Trigonal YbBiO2 from first principles

This crystal was built from LuBiO2 (R-3m) by replacing Lu by Yb.

r2SCAN: meta-GGA DFT (VASP), gave the structure
HSE06: hybrid DFT (VASP), at the r2SCAN geometry
MACE-MPA-0: machine-learned potential, relaxed for itself
PBEsol: all-electron DFT (FLEUR), at the r2SCAN geometry

Computing times, on virtual CPUs of a shared AMD EPYC server
Method | k-points | One run
r2SCAN (VASP) | 13×13×13 | not given
PBEsol (FLEUR) | 13×13×13 | 7.4 min on 4 CPUs
OFR2 (VASP) | 13×13×13 | not given
SCAN (VASP) | 13×13×13 | not given
HSE06 (VASP) | 10×10×10 | not given
MACE-MPA-0 | n/a | under 1 s on 1 CPU
One run is the wall time to compute the 4-atom cell from scratch, at fixed geometry with those k-points, plus any analysis of its bands, orbitals and charges, which differs between methods. HSE06 (VASP) takes its exact exchange from every second k-point along each axis.

r2SCAN: The 4f electrons are frozen in the core as in Yb2+, so there are no 4f levels or moments. HSE06: The 4f electrons are frozen in the core as in Yb2+, so there are no 4f levels or moments. r2SCAN (VASP): With the Yb_2 pseudopotential, volumes can be far from those in all-electron runs with the same functional: YbO's is 5% smaller and YbF2's over 10% smaller, while YbS's is 4% larger. The Fermi velocity is from interpolated bands, which at times puts it 10 to 20% too low. HSE06 tends to make a metal's bands too wide and its moments too large, so a GGA is often nearer to measurement. The density of states is a broadened average over interpolated bands, and can be 20% or more from the value at the Fermi level itself.

The crystal is trigonal (R-3m). Its primitive cell in extended XYZ format, in Å:
4
Lattice="0 2.9669 1.713 0 0 -3.4259 -6.6967 -0.989 1.713" pbc="T T T"
O -5.519 0.989 1.713
O -1.178 0.989 -1.713
Yb 0 0 0
Bi -3.348 0.989 1.713

Property | Method and value
Formation energy (eV/atom) | r2SCAN gives −2.167, MACE-MPA-0 gives −2.127
Volume per atom (Å³) | r2SCAN gives 17.02, MACE-MPA-0 gives 18.20
Bulk modulus (GPa) | MACE-MPA-0 gives 93
Density of states at E_F (states/eV per atom) | r2SCAN gives 0.26, HSE06 gives 0.20, PBEsol gives 3.32
Mean Fermi velocity (10⁵ m/s) | r2SCAN gives 5.7, HSE06 gives 7.3, PBEsol gives 0.8

It has no band gap in r2SCAN, and the states at the Fermi level are mainly O p. It has none in HSE06 either.

At 0 K, MACE-MPA-0 finds it unstable, with imaginary vibration at the zone centre (down to 30i cm⁻¹).